Relaxed structures: CaZrN2

Hydrostatic pressure was applied to CaZrN2. The atoms and the lattice relaxed at each pressure.

CaZrN2 (R-3m), relaxed in TM (VASP):
{"group": "R-3m", "cell": {"a": 3.309, "c": 16.802}, "sites": [["Ca", "3a", 0, 0, 0], ["N", "6c", 0, 0, 0.2385], ["Zr", "3b", 0, 0, 0.5]]}

CaZrN2 (R-3m), relaxed in M06-SX (VASP):
{"group": "R-3m", "cell": {"a": 3.312, "c": 16.87}, "sites": [["Ca", "3a", 0, 0, 0], ["N", "6c", 0, 0, 0.2377], ["Zr", "3b", 0, 0, 0.5]]}

CaZrN2 (R-3m), relaxed in WC (SIESTA):
{"group": "R-3m", "cell": {"a": 3.296, "c": 16.714}, "sites": [["Ca", "3a", 0, 0, 0], ["N", "6c", 0, 0, 0.2386], ["Zr", "3b", 0, 0, 0.5]]}

CaZrN2 (R-3m), at 4 GPa, relaxed in r2SCAN (VASP):
{"group": "R-3m", "cell": {"a": 3.291, "c": 16.688}, "sites": [["Ca", "3a", 0, 0, 0], ["N", "6c", 0, 0, 0.2385], ["Zr", "3b", 0, 0, 0.5]]}

CaZrN2 (R-3m), at 4 GPa, relaxed in PBEsol (Quantum ESPRESSO):
{"group": "R-3m", "cell": {"a": 3.263, "c": 16.535}, "sites": [["Ca", "3a", 0, 0, 0], ["N", "6c", 0, 0, 0.2389], ["Zr", "3b", 0, 0, 0.5]]}

CaZrN2 (R-3m), at 4 GPa, relaxed in TM (VASP):
{"group": "R-3m", "cell": {"a": 3.285, "c": 16.669}, "sites": [["Ca", "3a", 0, 0, 0], ["N", "6c", 0, 0, 0.2389], ["Zr", "3b", 0, 0, 0.5]]}

CaZrN2 (R-3m), at 4 GPa, relaxed in M06-SX (VASP):
{"group": "R-3m", "cell": {"a": 3.29, "c": 16.737}, "sites": [["Ca", "3a", 0, 0, 0], ["N", "6c", 0, 0, 0.2381], ["Zr", "3b", 0, 0, 0.5]]}

CaZrN2 (R-3m), at 4 GPa, relaxed in WC (SIESTA):
{"group": "R-3m", "cell": {"a": 3.273, "c": 16.578}, "sites": [["Ca", "3a", 0, 0, 0], ["N", "6c", 0, 0, 0.239], ["Zr", "3b", 0, 0, 0.5]]}

CaZrN2 (R-3m), at 8 GPa, relaxed in r2SCAN (VASP):
{"group": "R-3m", "cell": {"a": 3.27, "c": 16.566}, "sites": [["Ca", "3a", 0, 0, 0], ["N", "6c", 0, 0, 0.2389], ["Zr", "3b", 0, 0, 0.5]]}

CaZrN2 (R-3m), at 8 GPa, relaxed in PBEsol (Quantum ESPRESSO):
{"group": "R-3m", "cell": {"a": 3.243, "c": 16.415}, "sites": [["Ca", "3a", 0, 0, 0], ["N", "6c", 0, 0, 0.2393], ["Zr", "3b", 0, 0, 0.5]]}

CaZrN2 (R-3m), at 8 GPa, relaxed in TM (VASP):
{"group": "R-3m", "cell": {"a": 3.264, "c": 16.547}, "sites": [["Ca", "3a", 0, 0, 0], ["N", "6c", 0, 0, 0.2392], ["Zr", "3b", 0, 0, 0.5]]}

CaZrN2 (R-3m), at 8 GPa, relaxed in M06-SX (VASP):
{"group": "R-3m", "cell": {"a": 3.27, "c": 16.617}, "sites": [["Ca", "3a", 0, 0, 0], ["N", "6c", 0, 0, 0.2385], ["Zr", "3b", 0, 0, 0.5]]}

CaZrN2 (R-3m), at 8 GPa, relaxed in WC (SIESTA):
{"group": "R-3m", "cell": {"a": 3.252, "c": 16.46}, "sites": [["Ca", "3a", 0, 0, 0], ["N", "6c", 0, 0, 0.2394], ["Zr", "3b", 0, 0, 0.5]]}

CaZrN2 (R-3m), at 12 GPa, relaxed in r2SCAN (VASP):
{"group": "R-3m", "cell": {"a": 3.251, "c": 16.455}, "sites": [["Ca", "3a", 0, 0, 0], ["N", "6c", 0, 0, 0.2392], ["Zr", "3b", 0, 0, 0.5]]}

CaZrN2 (R-3m), at 12 GPa, relaxed in PBEsol (Quantum ESPRESSO):
{"group": "R-3m", "cell": {"a": 3.224, "c": 16.305}, "sites": [["Ca", "3a", 0, 0, 0], ["N", "6c", 0, 0, 0.2396], ["Zr", "3b", 0, 0, 0.5]]}

CaZrN2 (R-3m), at 12 GPa, relaxed in TM (VASP):
{"group": "R-3m", "cell": {"a": 3.245, "c": 16.433}, "sites": [["Ca", "3a", 0, 0, 0], ["N", "6c", 0, 0, 0.2396], ["Zr", "3b", 0, 0, 0.5]]}

CaZrN2 (R-3m), at 12 GPa, relaxed in M06-SX (VASP):
{"group": "R-3m", "cell": {"a": 3.251, "c": 16.507}, "sites": [["Ca", "3a", 0, 0, 0], ["N", "6c", 0, 0, 0.2388], ["Zr", "3b", 0, 0, 0.5]]}

CaZrN2 (R-3m), at 12 GPa, relaxed in WC (SIESTA):
{"group": "R-3m", "cell": {"a": 3.233, "c": 16.348}, "sites": [["Ca", "3a", 0, 0, 0], ["N", "6c", 0, 0, 0.2397], ["Zr", "3b", 0, 0, 0.5]]}
